Orthorhombic SrInCl3F3 from first principles

SrInCl3F3 was modelled from CaInF6 (Fm-3m) by replacing Ca by Sr, then replacing 50% of the F by Cl in an ordered pattern.

The geometry is from r2SCAN (our DFT code, 500 eV cutoff) under symmetry constraints. Values from the hybrid HSE06 (our DFT code), PBEsol (our DFT code) and the machine-learned potential SevenNet-l3i5 follow a separate relaxation.

Computing times, on virtual CPUs of a shared AMD EPYC server
Method | k-points | One run
r2SCAN (our DFT code) | 7×7×7 | 96 s on 1 CPU
r2SCAN (GPAW) | 7×7×7 | not given
PBEsol (our DFT code) | 7×7×7 | 77 s on 1 CPU
r2SCAN+D3(BJ) (our DFT code) | 7×7×7 | 1.7 min on 1 CPU
HSE06 (our DFT code) | 6×6×6 | 76 s on 6 CPUs
SevenNet-l3i5 | n/a | under 1 s on 1 CPU
One run is the wall time to compute the 8-atom cell from scratch, at fixed geometry with those k-points, plus any analysis of its bands, orbitals and charges, which differs between methods.

The cell's proportions changed by 26% as it relaxed. A machine-learned potential finds that this structure, once disturbed, distorts and gains at least 58 meV per atom. HSE06 tends to make a metal's bands too wide and its moments too large, so a GGA is often nearer to measurement. The density of states is a broadened average over interpolated bands, and can be 20% or more from the value at the Fermi level itself.

Orthorhombic, Fmm2 (No. 42), with a = 8.572 Å, b = 10.856 Å, c = 10.040 Å
Cl 8c (0, 0.2734, 0.0273), 4a (0, 0, 0.7257)
F 4a (0, 0, 0.2669), 8d (0.238, 0, 0.4737)
Sr 4a (0, 0, 0.0358)
In 4a (0, 0, 0.4696)

Method | Formation energy (eV/atom) | Volume per atom (Å³) | Density of states within 0.4 eV of E_F (states/eV per atom)
r2SCAN | −2.261 | 29.20 | 0.87
HSE06 | −2.087 | 29.27 | 0.35
PBEsol | −2.044 | 28.64 | 0.70
SevenNet-l3i5 | −2.102 | 30.83 | n/a

It has no band gap in r2SCAN, and the states at the Fermi level are mainly Cl p. It has none in HSE06 either. BEEF-vdW in the program VASP disagrees on the density of states within 0.4 eV of E_F, giving 1.24 states/eV per atom.

At 0 K, r2SCAN finds it unstable, with imaginary vibration at the zone centre (down to 55i cm⁻¹).